Relaxed structures: MgYSc4Se8

In MgYSc4Se8, one Se atom in 16 (next to 1 Mg and 3 Sc) was replaced by S or Cl. All runs used one cell of 28 atoms, in which the atoms and the lattice relaxed.

MgYSc4Se8 (R3m), relaxed in r2SCAN:
{"group": "R3m", "cell": {"a": 7.957, "c": 19.803}, "sites": [["Mg", "3a", 0, 0, 0.6276], ["Sc", "3a", 0, 0, 0.3741], ["Sc", "9b", 0.0069, 0.5035, 0.5023], ["Se", "3a", 0, 0, 0.2428], ["Se", "3a", 0, 0, 0.7583], ["Se", "9b", 0.0113, 0.5057, 0.7577], ["Se", "9b", 0.1724, 0.3447, 0.579], ["Y", "3a", 0, 0, 0]]}

MgYSc4Se8 (R3m), relaxed in PBEsol:
{"group": "R3m", "cell": {"a": 7.876, "c": 19.656}, "sites": [["Mg", "3a", 0, 0, 0.6282], ["Sc", "3a", 0, 0, 0.3733], ["Sc", "9b", 0.0071, 0.5035, 0.5023], ["Se", "3a", 0, 0, 0.2422], ["Se", "3a", 0, 0, 0.7588], ["Se", "9b", 0.0105, 0.5052, 0.7581], ["Se", "9b", 0.1725, 0.345, 0.5786], ["Y", "3a", 0, 0, 0.0002]]}

MgYSc4Se8 (R3m), relaxed in HSE06:
{"group": "R3m", "cell": {"a": 7.954, "c": 19.761}, "sites": [["Mg", "3a", 0, 0, 0.3728], ["Sc", "3a", 0, 0, 0.6256], ["Sc", "9b", 0.1704, 0.3409, 0.831], ["Se", "3a", 0, 0, 0.2416], ["Se", "3a", 0, 0, 0.7574], ["Se", "9b", 0.0119, 0.5059, 0.7545], ["Se", "9b", 0.1725, 0.345, 0.5754], ["Y", "3a", 0, 0, 0.0001]]}

S substituting for Se (next to 1 Mg and 3 Sc) in MgYSc4Se8 (R3m), 1 in 16, relaxed in r2SCAN:
28
Lattice="-7.9372 0 0 3.9686 -6.8738 0 -3.9686 -2.2913 13.153" pbc="T T T"
Sc -3.969 -2.291 0.794
Se -3.969 -4.659 1.781
Se -6.019 -1.108 1.781
Se -1.919 -1.108 1.781
S 0 -4.583 1.878
Sc -1.912 -5.686 3.298
Sc 1.912 -5.686 3.298
Sc 0 -2.375 3.298
Se -3.969 -6.874 4.75
Se 0 -6.797 4.835
Se -6.02 -3.475 4.835
Se -1.918 -3.475 4.835
Mg -3.969 -2.291 5.802
Y 0 -4.583 6.578
Sc -3.969 -6.874 7.351
Se -6.016 -5.692 8.37
Se -1.921 -5.692 8.37
Se -7.937 -2.364 8.37
Se -3.969 -2.291 8.388
Sc 0 -6.924 9.921
Sc -5.91 -3.412 9.921
Sc -2.028 -3.412 9.921
Se -5.996 -8.045 11.438
Se -1.941 -8.045 11.438
Se -7.937 -4.583 11.36
Se -3.969 -4.532 11.438
Mg -3.969 -6.874 12.535
Y -3.969 -2.291 13.134

S substituting for Se (next to 1 Mg and 3 Sc) in MgYSc4Se8 (R3m), 1 in 16, relaxed in PBEsol:
28
Lattice="-7.8531 0 0 3.9266 -6.801 0 -3.9266 -2.267 13.0611" pbc="T T T"
Sc -3.927 -2.267 0.771
Se -3.927 -4.605 1.773
Se -5.951 -1.098 1.773
Se -1.902 -1.098 1.773
S 0 -4.534 1.88
Sc -1.89 -5.625 3.274
Sc 1.89 -5.625 3.274
Sc 0 -2.352 3.274
Se -3.927 -6.801 4.701
Se 0 -6.723 4.796
Se -5.957 -3.439 4.796
Se -1.896 -3.439 4.796
Mg -3.927 -2.267 5.776
Y -7.853 -4.534 6.536
Sc -3.927 -6.801 7.279
Se -5.946 -5.635 8.319
Se -1.907 -5.635 8.319
Se -7.853 -2.332 8.319
Se -3.927 -2.267 8.339
Sc 0 -6.852 9.853
Sc -5.845 -3.375 9.853
Sc -2.008 -3.375 9.853
Se -5.93 -7.958 11.349
Se -1.923 -7.958 11.349
Se -7.853 -4.534 11.269
Se -3.927 -4.488 11.349
Mg -3.927 -6.801 12.472
Y -3.927 -2.267 13.039

S substituting for Se (next to 1 Mg and 3 Sc) in MgYSc4Se8 (R3m), 1 in 16, relaxed in HSE06:
28
Lattice="-7.9342 0 0 3.9671 -6.8712 0 -3.9671 -2.2904 13.1241" pbc="T T T"
Sc -3.967 -2.29 0.795
Se -3.967 -4.659 1.781
Se -6.018 -1.106 1.781
Se -1.916 -1.106 1.781
S 0 -4.581 1.879
Sc -1.907 -5.682 3.291
Sc 1.907 -5.682 3.291
Sc 0 -2.378 3.291
Se -3.967 -6.871 4.735
Se 0 -6.79 4.821
Se -6.021 -3.476 4.821
Se -1.913 -3.476 4.821
Mg -3.967 -2.29 5.781
Y 0 -4.581 6.563
Sc -3.967 -6.871 7.339
Se -6.015 -5.689 8.356
Se -1.919 -5.689 8.356
Se -7.934 -2.365 8.356
Se -3.967 -2.29 8.37
Sc 0 -6.927 9.901
Sc -5.902 -3.408 9.901
Sc -2.032 -3.408 9.901
Se -7.934 -4.581 11.33
Se -5.995 -8.042 11.41
Se -1.939 -8.042 11.41
Se -3.967 -4.529 11.41
Mg -3.967 -6.871 12.506
Y -3.967 -2.29 13.099

Cl substituting for Se (next to 1 Mg and 3 Sc) in MgYSc4Se8 (R3m), 1 in 16, relaxed in r2SCAN:
28
Lattice="-7.9619 0 0 3.9809 -6.8952 0 -3.9809 -2.2984 13.1582" pbc="T T T"
Y -3.981 -6.895 0.028
Sc -3.981 -2.298 0.78
Se -3.981 -4.662 1.79
Cl 0 -4.597 1.771
Se -6.028 -1.116 1.79
Se -1.934 -1.116 1.79
Sc -5.901 -5.787 3.363
Sc -2.061 -5.787 3.363
Sc -7.962 -2.217 3.363
Se 0 -6.812 4.792
Se -6.044 -3.489 4.792
Se -1.918 -3.489 4.792
Se -3.981 -6.895 4.889
Mg -3.981 -2.298 5.769
Y 0 -4.597 6.529
Sc -3.981 -6.895 7.487
Se -6.064 -5.693 8.375
Se -1.898 -5.693 8.375
Se -7.962 -2.405 8.375
Se -3.981 -2.298 8.38
Sc 0 -6.944 9.915
Sc -5.929 -3.423 9.915
Sc -2.033 -3.423 9.915
Se -7.962 -4.597 11.357
Se -6.034 -8.081 11.452
Se -1.928 -8.081 11.452
Se -3.981 -4.524 11.452
Mg -3.981 -6.895 12.36

Cl substituting for Se (next to 1 Mg and 3 Sc) in MgYSc4Se8 (R3m), 1 in 16, relaxed in PBEsol:
28
Lattice="-7.8773 0 0 3.9387 -6.822 0 -3.9387 -2.274 13.0567" pbc="T T T"
Y -3.939 -6.822 0.027
Sc -3.939 -2.274 0.751
Se -3.939 -4.604 1.783
Cl 0 -4.548 1.791
Se -5.957 -1.109 1.783
Se -1.92 -1.109 1.783
Sc -5.855 -5.715 3.33
Sc -2.022 -5.715 3.33
Sc -7.877 -2.213 3.33
Se 0 -6.739 4.75
Se -5.98 -3.452 4.75
Se -1.897 -3.452 4.75
Se -3.939 -6.822 4.823
Mg -3.939 -2.274 5.741
Y 0 -4.548 6.483
Sc -3.939 -6.822 7.403
Se -5.994 -5.635 8.316
Se -1.883 -5.635 8.316
Se -7.877 -2.373 8.316
Se -3.939 -2.274 8.324
Sc 0 -6.874 9.841
Sc -5.863 -3.385 9.841
Sc -2.015 -3.385 9.841
Se -7.877 -4.548 11.253
Se -5.969 -7.994 11.36
Se -1.908 -7.994 11.36
Se -3.939 -4.477 11.36
Mg -3.939 -6.822 12.299

Cl substituting for Se (next to 1 Mg and 3 Sc) in MgYSc4Se8 (R3m), 1 in 16, relaxed in HSE06:
28
Lattice="-7.9704 0 0 3.9852 -6.9026 0 -3.9852 -2.3009 13.1296" pbc="T T T"
Y -3.985 -6.903 0.124
Sc -3.985 -2.301 0.733
Cl 0 -4.602 1.745
Se -3.985 -4.624 1.777
Se -5.997 -1.139 1.777
Se -1.973 -1.139 1.777
Sc -5.79 -5.86 3.346
Sc -2.18 -5.86 3.346
Sc -7.97 -2.084 3.346
Se 0 -6.808 4.731
Se -6.06 -3.499 4.731
Se -1.911 -3.499 4.731
Se -3.985 -6.903 5.019
Mg -3.985 -2.301 5.685
Y 0 -4.602 6.439
Sc -3.985 -6.903 7.603
Se -6.103 -5.68 8.357
Se -1.868 -5.68 8.357
Se -7.97 -2.445 8.357
Se -3.985 -2.301 8.356
Sc 0 -6.969 9.901
Sc -5.92 -3.418 9.901
Sc -2.05 -3.418 9.901
Se -7.97 -4.602 11.289
Se -6.051 -8.095 11.439
Se -1.919 -8.095 11.439
Se -3.985 -4.517 11.439
Mg -3.985 -6.903 12.381
